Crystal record: RbMnMo2O8 (C2/m)

The starting structure is that of CsFeMo2O8 (P-3m1), with Fe replaced by Mn, and Cs replaced by Rb.

VASP relaxed the atoms and the lattice in PBE+U, with PBE PAW potentials (O, Mn_pv, Rb_sv, Mo_pv), a 520 eV cutoff, Gaussian smearing of 0.05 eV, U = 3.9 eV on Mn d, U = 4.38 eV on Mo d and 5×5×5 k-points along the computed cell's own vectors. r2SCAN was run once at that geometry, with no U, from the same starting spins. The spins are collinear and spin–orbit coupling is left out, so no moment has an orbital part. An atom's moment is the part within a sphere round it, so the atoms' moments needn't add up to the cell's. In a test, such moments on V to Ni lay typically 0.2 to 0.4 μB from measured ordered moments. In a test, a search of spin orders like the one below ended with antiparallel spins for three in four known antiferromagnets, and with parallel ones for seven in eight ferromagnets.

Computing times, on virtual CPUs of a shared Intel Xeon server
Method | k-points | Work | Runs | Total CPU time
PBE+U (VASP) | 5×5×5 | 1 cell of 24 atoms, relaxed | 19 | 26 h
r2SCAN (VASP) | 5×5×5 | 1 cell of 24 atoms, fixed geometry | 1 | 4.1 h
A total includes any relaxation, mostly from another method's geometry, and further runs for band edges, spin states, other properties or references, whose cells and meshes can differ.

A machine-learned potential finds that the relaxed structure, once disturbed, distorts and gains about 22 meV per atom or more. The PBE+U formation energy is against the pure elements, each relaxed by the same method but with no U on Mn or Mo. It includes the fitted corrections of Wang et al. (2021) that the Materials Project uses: −0.687 eV for each O, −1.668 eV for each Mn and −3.202 eV for each Mo. In a test on known compounds, such values lay typically 0.05 eV per atom from measured enthalpies, and over 0.18 in one case of ten. It doesn't show whether the crystal is stable against other compounds.

The crystal is monoclinic (C2/m). Its 24-atom cell in JSON:
{"lattice_angstrom": [[-5.7639, 0.0, 0.0], [2.882, -4.8319, -7.7516], [2.882, -5.1337, 7.9456]], "species": ["O", "O", "O", "O", "O", "O", "O", "O", "O", "O", "O", "O", "O", "O", "O", "O", "Mn", "Mn", "Rb", "Rb", "Mo", "Mo", "Mo", "Mo"], "fractional": [[0.3412, 0.5598, 0.1227], [0.6588, 0.4402, 0.8773], [0.1404, 0.226, 0.0548], [0.1475, 0.47, 0.3298], [0.6523, 0.47, 0.3298], [0.8596, 0.774, 0.9452], [0.8525, 0.53, 0.6702], [0.3477, 0.53, 0.6702], [0.3412, 0.0598, 0.6227], [0.6588, 0.9402, 0.3773], [0.1404, 0.726, 0.5548], [0.1475, 0.97, 0.8298], [0.6523, 0.97, 0.8298], [0.8596, 0.274, 0.4452], [0.8525, 0.03, 0.1702], [0.3477, 0.03, 0.1702], [0.0, 0.0, 0.0], [0.0, 0.5, 0.5], [0.0, 0.75, 0.25], [0.0, 0.25, 0.75], [0.3216, 0.4307, 0.2126], [0.6784, 0.5693, 0.7874], [0.3216, 0.9307, 0.7126], [0.6784, 0.0693, 0.2874]]}

Spin moments in μB, in the same order of atoms:
PBE+U: 0.00 0.00 −0.03 −0.01 −0.01 −0.03 −0.01 −0.01 0.00 0.00 0.03 0.01 0.01 0.03 0.01 0.01 3.82 −3.82 0.00 0.00 −0.04 −0.04 0.04 0.04
r2SCAN: 0.00 0.00 −0.02 −0.02 −0.02 −0.02 −0.02 −0.02 0.00 0.00 0.02 0.02 0.02 0.02 0.02 0.02 3.69 −3.69 0.00 0.00 −0.03 −0.03 0.03 0.03

Net spin moment of the 24-atom cell: PBE+U gives 0.00 μB, r2SCAN gives 0.00 μB
Formation energy: PBE+U gives −2.126 eV/atom
Volume: PBE+U gives 18.78 Å³ per atom

In PBE+U the state given has antiparallel spins that cancel, and a gap at the computed k-points. Its spins started with sizes of 5 μB on Mn. The cell was doubled to hold this order. The crystal was first relaxed from a start with parallel spins, and two other patterns of signs were then tried at that geometry. The lower lay 198 meV per atom of Mn below the first state, so it was relaxed in its turn and is the one given. The first had parallel spins, with a net moment of 8.00 μB for this cell. An order that wasn't tried may lie lower. The relaxation kept the symmetry of the atoms and their starting spins. Any distortions of under 0.02 Å were then averaged out. The crystal started in the space group P-3m1 and ended in C2/m. That change may belong to this one state at 0 K, and need not be seen in a sample.